Crystal record: MgPtO3 (Cmcm)

MgPtO3 was derived from SrPtO3 (Cmcm) by replacing Sr by Mg.

r2SCAN: meta-GGA DFT (our DFT code), gave the structure
HSE06: hybrid DFT (our DFT code), relaxed for itself
PBEsol: plane-wave DFT (our DFT code), relaxed for itself

Computing times, on virtual CPUs of a shared AMD EPYC server
Method | k-points | One run
r2SCAN (our DFT code) | 9×9×4 | 41 s on 1 CPU
PBEsol (our DFT code) | 9×9×4 | 52 s on 1 CPU
r2SCAN+D3(BJ) (our DFT code) | 9×9×4 | 98 s on 1 CPU
DD-RSH-CAM (our DFT code) | 5×5×2 | 69 s on 1 CPU
HSE06 (our DFT code) | 5×5×2 | 40 s on 1 CPU
One run is the wall time to compute the 10-atom cell from scratch, at fixed geometry with those k-points, plus any analysis of its bands, orbitals and charges, which differs between methods. One run of DD-RSH-CAM (our DFT code) leaves out the run for its permittivity. Semilocal runs correct the energies, forces and stresses of HSE06 (our DFT code) for a coarse k-mesh, and a single run's time leaves them out.

A machine-learned potential finds that this structure, once disturbed, distorts and gains at least 72 meV per atom. Spin-orbit coupling is left out of the properties listed below, though the crystal holds Pt. The HSE06 k-mesh is coarse, which can put its gap about 0.05 eV off.

The crystal is orthorhombic (Cmcm). Its primitive cell in extended XYZ format, in Å:
10
Lattice="1.5131 -4.7506 0 1.5131 4.7506 0 0 0 7.051" pbc="T T T"
O 1.513 3.81 1.763
O 1.513 -3.81 5.288
O 1.513 -1.306 3.895
O 1.513 1.306 3.156
O 1.513 1.306 0.37
O 1.513 -1.306 6.681
Mg 1.513 -2.287 1.763
Mg 1.513 2.287 5.288
Pt 0 0 0
Pt 0 0 3.526

At 0 K, PBEsol finds it unstable against strain.

Band gap (eV): r2SCAN gives 2.00, HSE06 gives 3.39, PBEsol gives 1.52
Formation energy (eV/atom): r2SCAN gives −1.514, HSE06 gives −1.369, PBEsol gives −1.411
Volume per atom (Å³): r2SCAN gives 10.14, HSE06 gives 10.06, PBEsol gives 10.11
Mean static permittivity: PBEsol gives 20.1
Harmonic-mean electron mass (m_e): HSE06 gives 1.067

In r2SCAN the gap is indirect; the valence edge is mainly O p and Pt d; the conduction edge is mainly Pt d and O p. GAM in the program VASP disagrees on the harmonic-mean electron mass, giving 1.376 m_e. The hybrid DD-RSH-CAM in our DFT code disagrees on the band gap, giving 4.27 eV.